Relaxed structures: Ge5C

One point defect at a time was put into Ge5C: C vacancy; C-on-Ge antisite (next to 1 C). The perfect cell has 36 atoms. Its lattice was held, and the atoms relaxed.

A neutral C vacancy in Ge5C (P-62m), 36-atom cell, relaxed in PBE (GPAW):
{"group": "R3m", "cell": {"a": 11.414, "c": 18.413}, "sites": [["C", "3a", 0, 0, 0.1288], ["C", "3a", 0, 0, 0.2128], ["C", "3a", 0, 0, 0.4552], ["C", "3a", 0, 0, 0.5395], ["C", "3a", 0, 0, 0.7723], ["Ge", "9b", 0.0822, 0.1645, 0.939], ["Ge", "9b", 0.0909, 0.1818, 0.7292], ["Ge", "9b", 0.0918, 0.1835, 0.4015], ["Ge", "9b", 0.0918, 0.1836, 0.2659], ["Ge", "9b", 0.092, 0.184, 0.074], ["Ge", "9b", 0.0928, 0.1857, 0.5937], ["Ge", "18c", 0.0007, 0.3307, 0.7673], ["Ge", "18c", 0.0027, 0.3275, 0.9003]]}

A neutral C-on-Ge antisite (next to 1 C) in Ge5C (P-62m), 36-atom cell, relaxed in PBE (GPAW):
36
Lattice="3.2951 5.7072 -6.1377 3.2951 -5.7072 -6.1377 -6.5901 0 -6.1377" pbc="T T T"
C -0.084 -0.145 -16.008
C -0.152 -0.263 -14.394
C -0.838 -1.451 -13.639
Ge 1.775 -0.051 -13.501
Ge -0.932 1.511 -13.501
Ge -0.893 -1.547 -11.352
Ge 1.817 -0.023 -10.989
Ge -0.928 1.562 -10.989
Ge -0.052 -3.808 -10.531
Ge -3.271 -1.949 -10.531
Ge 3.289 1.902 -10.441
Ge 0.002 3.799 -10.441
Ge 3.288 -1.938 -10.342
Ge -3.322 1.878 -10.342
C -0.004 -0.007 -10.049
C -0.013 -0.023 -8.486
Ge -0.001 -3.786 -8.041
Ge -3.278 -1.894 -8.041
Ge 3.282 1.943 -7.981
Ge 0.041 3.814 -7.981
Ge 3.633 -1.813 -7.877
Ge -3.387 2.24 -7.877
Ge 2.472 -4.08 -7.385
Ge -0.898 -1.556 -7.433
Ge 1.835 0.014 -7.405
Ge -4.769 0.101 -7.385
Ge -0.906 1.596 -7.405
Ge 2.426 4.202 -7.383
Ge -0.9 -1.559 -4.902
Ge 1.794 -0.03 -4.868
Ge -0.924 1.539 -4.868
Ge 2.357 4.082 -4.875
Ge 2.384 -4.234 -4.827
Ge -4.859 -0.053 -4.827
C -0.003 -0.006 -3.845
C 0.021 0.036 -2.283
